Relaxed structures: Ga5AlAs6

In Ga5AlAs6, one Ga atom in 15 (site 2 of 5) was replaced by Zn or In. All runs used one cell of 36 atoms, in which the atoms and the lattice relaxed.

Ga5AlAs6 (P3m1), relaxed in PBEsol (GPAW):
{"group": "P3m1", "cell": {"a": 4.009, "c": 19.83}, "sites": [["Al", "1b", "1/3", "2/3", 0.0002], ["As", "1b", "1/3", "2/3", 0.2084], ["As", "1b", "1/3", "2/3", 0.5419], ["As", "1b", "1/3", "2/3", 0.8756], ["As", "1c", "2/3", "1/3", 0.0415], ["As", "1c", "2/3", "1/3", 0.3751], ["As", "1c", "2/3", "1/3", 0.7085], ["Ga", "1b", "1/3", "2/3", 0.333], ["Ga", "1b", "1/3", "2/3", 0.6665], ["Ga", "1c", "2/3", "1/3", 0.1662], ["Ga", "1c", "2/3", "1/3", 0.4998], ["Ga", "1c", "2/3", "1/3", 0.8331]]}

Zn substituting for Ga (site 2 of 5) in Ga5AlAs6 (P3m1), 1 in 15, relaxed in PBEsol (GPAW):
{"group": "P31m", "cell": {"a": 6.928, "c": 19.854}, "sites": [["Al", "1a", 0, 0, 0.9993], ["Al", "2b", "1/3", "2/3", 0.0001], ["As", "1a", 0, 0, 0.2087], ["As", "1a", 0, 0, 0.5439], ["As", "1a", 0, 0, 0.875], ["As", "2b", "1/3", "2/3", 0.2083], ["As", "2b", "1/3", "2/3", 0.5429], ["As", "2b", "1/3", "2/3", 0.876], ["As", "3c", 0, 0.666, 0.3753], ["As", "3c", 0, 0.6672, 0.0416], ["As", "3c", 0, 0.6709, 0.7083], ["Ga", "1a", 0, 0, 0.3333], ["Ga", "2b", "1/3", "2/3", 0.3327], ["Ga", "2b", "1/3", "2/3", 0.6678], ["Ga", "3c", 0, 0.6652, 0.8316], ["Ga", "3c", 0, 0.6671, 0.166], ["Ga", "3c", 0, 0.6694, 0.5], ["Zn", "1a", 0, 0, 0.6658]]}

In substituting for Ga (site 2 of 5) in Ga5AlAs6 (P3m1), 1 in 15, relaxed in PBEsol (GPAW):
{"group": "P31m", "cell": {"a": 6.971, "c": 19.903}, "sites": [["Al", "1a", 0, 0, 0.0004], ["Al", "2b", "1/3", "2/3", 0.9981], ["As", "1a", 0, 0, 0.1251], ["As", "1a", 0, 0, 0.4644], ["As", "1a", 0, 0, 0.7911], ["As", "2b", "1/3", "2/3", 0.1221], ["As", "2b", "1/3", "2/3", 0.4584], ["As", "2b", "1/3", "2/3", 0.7926], ["As", "3c", 0, 0.332, 0.9581], ["As", "3c", 0, 0.3352, 0.6263], ["As", "3c", 0, 0.3494, 0.289], ["Ga", "1a", 0, 0, 0.6666], ["Ga", "2b", "1/3", "2/3", 0.3336], ["Ga", "2b", "1/3", "2/3", 0.6685], ["Ga", "3c", 0, 0.3321, 0.8338], ["Ga", "3c", 0, 0.3362, 0.5019], ["Ga", "3c", 0, 0.3365, 0.1651], ["In", "1a", 0, 0, 0.3335]]}
